Relaxed structures: Hg2SeTe

One point defect at a time was put into Hg2SeTe: Te vacancy; Hg vacancy (next to 3 Se and 1 Te); Te interstitial. The perfect cell has 28 atoms. Its lattice was held, and the atoms relaxed.

A neutral Hg vacancy (next to 3 Se and 1 Te) in Hg2SeTe (R3m), 28-atom cell, relaxed in PBEsol (VASP):
{"group": "R3", "cell": {"a": 11.854, "c": 21.941}, "sites": [["Hg", "3a", 0, 0, 0.1381], ["Hg", "9b", 0.0367, 0.2424, 0.3168], ["Hg", "9b", 0.0457, 0.2417, 0.7999], ["Hg", "9b", 0.148, 0.725, 0.6493], ["Hg", "9b", 0.1521, 0.7065, 0.1375], ["Se", "3a", 0, 0, 0.017], ["Se", "9b", 0.0449, 0.2285, 0.6809], ["Se", "9b", 0.1385, 0.708, 0.0169], ["Te", "3a", 0, 0, 0.533], ["Te", "9b", 0.0522, 0.2414, 0.1855], ["Te", "9b", 0.1425, 0.7117, 0.5182]]}

A neutral Te interstitial in Hg2SeTe (R3m), 28-atom cell, relaxed in PBEsol (VASP):
29
Lattice="6.7204 -1.2933 -7.3136 -2.2401 6.4667 -7.3136 4.4803 5.1734 7.3136" pbc="T T T"
Se 4.462 5.068 -12.004
Hg 5.693 3.068 -10.743
Te 2.47 4.079 -8.373
Te 6.856 3.986 -8.348
Te 4.572 7.818 -8.279
Hg 6.925 6.617 -7.358
Hg 2.43 6.545 -7.007
Hg 4.682 3.139 -6.876
Se 6.313 6.916 -4.787
Se 1.954 6.292 -4.481
Se 4.69 2.823 -4.303
Hg 6.509 9.556 -4.038
Hg 8.966 4.298 -3.902
Hg 6.749 1.105 -3.763
Hg 2.398 1.662 -3.835
Hg 2.455 8.738 -3.752
Hg 4.319 5.5 -3.714
Te 7.964 6.383 -2.608
Te 2.492 1.295 -1.04
Te 2.496 9.081 -0.958
Te 4.646 5.364 -0.948
Hg 0.19 0.083 -0.181
Hg 2.415 3.924 -0.197
Te 9.08 5.44 -0.073
Hg 6.749 3.879 0.119
Hg 4.867 7.976 0.154
Se 2.34 3.296 2.46
Se 4.483 7.427 2.668
Se 6.446 4.105 2.772
